Relaxed structures: Li8Pb3

Films of Li8Pb3 with (110) faces were cut to different thicknesses. Each has the bulk's composition, and bare surfaces. The in-plane lattice was held at the bulk's, and all atoms relaxed.

Li8Pb3 (C2/m), relaxed in r2SCAN+rVV10+SOC:
{"group": "C2/m", "cell": {"a": 8.148, "b": 4.707, "c": 10.918, "beta": 104.36}, "sites": [["Li", "4i", 0.0888, 0, 0.2658], ["Li", "4i", 0.1384, 0.5, 0.9154], ["Li", "4i", 0.1792, 0, 0.5378], ["Li", "4i", 0.2273, 0.5, 0.1815], ["Pb", "2a", 0, 0, 0], ["Pb", "4i", 0.0475, 0.5, 0.6436]]}

The (110) surface of Li8Pb3 (C2/m), 4.0 Å film, relaxed in r2SCAN:
11
Lattice="4.741 -0.0093 0 -2.3707 10.7624 0 0 0 16.6581" pbc="T T F"
Li -0.008 4.146 6.41
Li 2.372 8.417 7.027
Li -0.007 0.517 7.087
Pb 2.364 5.499 7.367
Li 2.361 2.57 8.115
Pb -0.008 10.233 8.329
Li -0.006 7.135 8.543
Pb -0.008 4.206 9.291
Li -0.017 1.288 9.631
Li 2.362 9.187 9.571
Li 2.364 5.559 10.248

The (110) surface of Li8Pb3 (C2/m), 4.0 Å film, relaxed in PBEsol:
11
Lattice="4.7048 -0.0084 0 -2.3506 10.6902 0 0 0 16.6581" pbc="T T F"
Li -0.007 4.087 6.4
Li 2.355 8.394 7.021
Li -0.009 0.611 7.055
Pb 2.347 5.469 7.376
Li 2.344 2.557 8.106
Pb -0.006 10.165 8.329
Li -0.005 7.083 8.552
Pb -0.007 4.171 9.282
Li -0.016 1.246 9.637
Li 2.349 9.029 9.603
Li 2.346 5.553 10.258

The (110) surface of Li8Pb3 (C2/m), 4.0 Å film, relaxed in r2SCAN+rVV10+SOC:
11
Lattice="4.7045 -0.0067 0 -2.3466 10.6648 0 0 0 16.6581" pbc="T T F"
Li -0.005 4.191 6.377
Li 2.353 8.391 6.997
Li -0.008 0.58 7.108
Pb 2.348 5.5 7.412
Li 2.346 2.537 8.099
Pb -0.002 10.142 8.329
Li -0.003 7.082 8.559
Pb -0.005 4.119 9.246
Li 2.351 9.039 9.55
Li -0.01 1.229 9.661
Li 2.348 5.428 10.281

The (110) surface of Li8Pb3 (C2/m), 8.1 Å film, relaxed in r2SCAN:
22
Lattice="4.741 -0.0093 0 -2.3707 10.7624 0 0 0 20.697" pbc="T T F"
Pb 2.361 6.372 6.918
Li 2.357 9.245 6.913
Li -0.017 1.304 7.435
Li -0.014 4.802 7.633
Li -0.008 7.68 7.896
Pb -0.014 10.525 8.208
Li 2.355 2.582 8.375
Li 2.363 5.14 9.285
Li 2.368 7.956 9.718
Li 4.728 -0.006 9.894
Pb -0.015 3.008 10.082
Pb -0.007 6.176 10.615
Li -0.009 9.182 10.803
Li 2.351 1.219 10.979
Li 2.356 4.036 11.412
Li 2.364 6.594 12.322
Pb 2.362 9.413 12.489
Li -0.014 1.505 12.801
Li -0.009 4.383 13.064
Li -0.005 7.881 13.262
Pb 2.358 2.804 13.779
Li -0.009 10.693 13.784

The (110) surface of Li8Pb3 (C2/m), 8.1 Å film, relaxed in PBEsol:
22
Lattice="4.7048 -0.0084 0 -2.3506 10.6902 0 0 0 20.697" pbc="T T F"
Pb 2.347 6.315 6.912
Li 2.343 9.183 6.918
Li -0.015 1.319 7.432
Li -0.012 4.736 7.649
Li -0.003 7.611 7.912
Pb -0.009 10.447 8.226
Li 2.34 2.574 8.399
Li 2.343 5.111 9.29
Li 2.349 7.925 9.684
Li 4.693 0.009 9.898
Pb -0.012 2.98 10.109
Pb -0.009 6.144 10.588
Li -0.009 9.107 10.799
Li 2.335 1.19 11.013
Li 2.342 4.005 11.407
Li 2.345 6.541 12.298
Pb 2.343 9.358 12.471
Li -0.017 1.512 12.785
Li -0.009 4.388 13.048
Li -0.006 7.805 13.265
Pb 2.337 2.801 13.785
Li -0.009 10.623 13.779

The (110) surface of Li8Pb3 (C2/m), 8.1 Å film, relaxed in r2SCAN+rVV10+SOC:
22
Lattice="4.7045 -0.0067 0 -2.3466 10.6648 0 0 0 20.697" pbc="T T F"
Pb 2.353 6.309 6.926
Li 2.349 9.143 6.907
Li -0.007 1.279 7.439
Li -0.007 4.734 7.604
Li -0.001 7.561 7.923
Pb -0.001 10.376 8.216
Li 2.347 2.509 8.428
Li 2.337 5.098 9.285
Li 2.344 7.891 9.71
Li 4.696 0.017 9.878
Pb -0.002 2.988 10.027
Pb -0.015 6.115 10.67
Li -0.008 9.079 10.819
Li 2.344 1.206 10.987
Li 2.351 3.998 11.412
Li 2.34 6.587 12.269
Pb 2.342 9.385 12.481
Li -0.016 1.542 12.774
Li -0.01 4.369 13.093
Li -0.01 7.824 13.258
Pb 2.334 2.787 13.772
Li -0.008 10.618 13.79

The (110) surface of Li8Pb3 (C2/m), 12.1 Å film, relaxed in r2SCAN:
33
Lattice="4.741 -0.0093 0 -2.3707 10.7624 0 0 0 24.736" pbc="T T F"
Li 2.354 9.131 6.704
Pb 2.348 6.094 7.233
Li -0.017 1.155 7.386
Li -0.021 7.639 7.391
Li -0.021 4.524 7.726
Pb -0.019 10.331 8.137
Li 2.354 2.308 8.73
Li 2.357 8.301 9.299
Li 2.351 4.765 9.699
Li -0.018 0.201 9.83
Pb -0.015 6.35 9.963
Pb -0.022 3.096 10.333
Li -0.016 9.033 10.861
Li 2.354 0.917 11.179
Li 2.358 6.942 11.884
Li 2.352 3.592 12.156
Pb 2.356 9.705 12.368
Li -0.011 5.064 12.58
Li -0.017 1.714 12.852
Li -0.013 7.739 13.557
Li -0.014 10.386 13.875
Pb 2.363 5.56 14.403
Pb 2.356 2.306 14.773
Li 2.359 8.455 14.906
Li -0.01 3.891 15.037
Li -0.016 0.355 15.437
Li -0.013 6.348 16.006
Pb -0.011 9.087 16.599
Li 2.362 4.133 17.01
Li 2.362 1.018 17.345
Li 2.358 7.501 17.35
Pb -0.007 2.562 17.503
Li 2.357 10.278 18.032

The (110) surface of Li8Pb3 (C2/m), 12.1 Å film, relaxed in PBEsol:
33
Lattice="4.7048 -0.0084 0 -2.3506 10.6902 0 0 0 24.736" pbc="T T F"
Li 2.342 9.035 6.718
Pb 2.337 5.987 7.274
Li -0.014 1.131 7.388
Li -0.014 7.539 7.352
Li -0.014 4.418 7.754
Pb -0.013 10.218 8.162
Li 2.34 2.306 8.683
Li 2.341 8.222 9.302
Li -0.015 0.177 9.831
Li 2.335 4.705 9.77
Pb -0.014 6.307 9.927
Pb -0.02 3.037 10.346
Li -0.014 8.954 10.888
Li 2.339 0.931 11.149
Li 2.34 6.89 11.867
Li 2.336 3.547 12.203
Pb 2.34 9.64 12.368
Li -0.011 5.051 12.533
Li -0.015 1.709 12.869
Li -0.014 7.668 13.587
Li -0.012 10.335 13.848
Pb 2.344 5.562 14.39
Pb 2.339 2.292 14.809
Li 2.34 8.422 14.905
Li -0.01 3.894 14.966
Li -0.017 0.377 15.434
Li -0.015 6.293 16.053
Pb -0.013 9.071 16.574
Li 2.339 4.181 16.982
Li 2.338 7.468 17.349
Li 2.339 1.06 17.384
Pb -0.012 2.612 17.462
Li 2.337 10.246 18.018

The (110) surface of Li8Pb3 (C2/m), 12.1 Å film, relaxed in r2SCAN+rVV10+SOC:
33
Lattice="4.7045 -0.0067 0 -2.3466 10.6648 0 0 0 24.736" pbc="T T F"
Li 2.339 9.072 6.744
Pb 2.333 6.083 7.157
Li -0.016 1.224 7.409
Li -0.017 7.551 7.535
Li -0.017 4.58 7.759
Pb -0.012 10.259 8.177
Li 2.337 2.313 8.763
Li 2.342 8.145 9.364
Li 2.34 4.828 9.628
Li -0.017 0.19 9.836
Pb -0.009 6.29 10.152
Pb -0.017 3.08 10.293
Li -0.011 8.98 10.869
Li 2.336 0.942 11.24
Li 2.344 6.853 11.925
Li 2.338 3.636 12.049
Pb 2.343 9.619 12.368
Li -0.01 4.944 12.687
Li -0.016 1.726 12.811
Li -0.008 7.638 13.496
Li -0.008 10.265 13.867
Pb 2.344 5.499 14.443
Pb 2.337 2.29 14.584
Li 2.345 8.39 14.9
Li -0.012 3.752 15.108
Li -0.014 0.435 15.372
Li -0.009 6.267 15.973
Pb -0.007 8.986 16.559
Li 2.345 4 16.977
Li 2.344 1.029 17.201
Li 2.344 7.356 17.327
Pb -0.006 2.497 17.579
Li 2.347 10.166 17.992
